Computed properties of AsB3O6 (C2)

AsB3O6 was modelled from BiB3O6 (C2) by replacing Bi by As.

We optimised the atoms and lattice with plane-wave PBEsol in VASP, keeping the symmetry. We then ran the hybrid HSE06@PBE (GPAW) on the result. For comparison we relaxed it with the machine-learned potential SevenNet-l3i5 and LAK (VASP).

Computing times, on virtual CPUs of a shared Intel Xeon server
Method | k-points | One run
PBEsol (VASP) | 6×6×4 | not given
LAK (VASP) | 6×6×4 | not given
HSE06@PBE (GPAW) | 3×3×2 | 51 s on 2 CPUs
SevenNet-l3i5 | n/a | under 1 s on 1 CPU
One run is the wall time to compute the 10-atom cell from scratch, at fixed geometry with those k-points, plus any analysis of its bands, orbitals and charges, which differs between methods.

The crystal is monoclinic (C2). Its primitive cell in extended XYZ format, in Å:
10
Lattice="3.448 -2.6114 0.0103 3.448 2.6114 0.0103 -1.6777 0 6.0662" pbc="T T T"
B 2.609 1.168 3.043
B 0.557 0.313 4.275
B 4.662 0.313 1.812
O 1.465 0.334 3.291
O 3.754 0.334 2.796
O 0.584 1.033 5.45
O 4.634 1.033 0.637
O 2.321 2.067 1.867
O 2.897 2.067 4.22
As 3.448 2.23 0.01

As has 4 O at 1.80 to 2.18 Å.

Band gap (eV): PBEsol gives 4.61, HSE06@PBE gives 6.19, LAK gives 5.15
Formation energy (eV/atom): PBEsol gives −2.170, SevenNet-l3i5 gives −2.092, LAK gives −2.254
Volume per atom (Å³): PBEsol gives 10.93, SevenNet-l3i5 gives 11.34, LAK gives 10.75
Mean static permittivity: PBEsol gives 9.4
Bulk modulus (GPa): PBEsol gives 54, SevenNet-l3i5 gives 52
Harmonic-mean electron mass (m_e): PBEsol gives 1.379, LAK gives 1.147
Harmonic-mean hole mass (m_e): LAK gives 3.20
Long-wavelength refractive index: PBEsol gives 1.80

In PBEsol the gap is indirect; the valence edge is mainly O p; the conduction edge is mainly As p and O p.

At 0 K, PBEsol finds no imaginary vibration at the zone centre.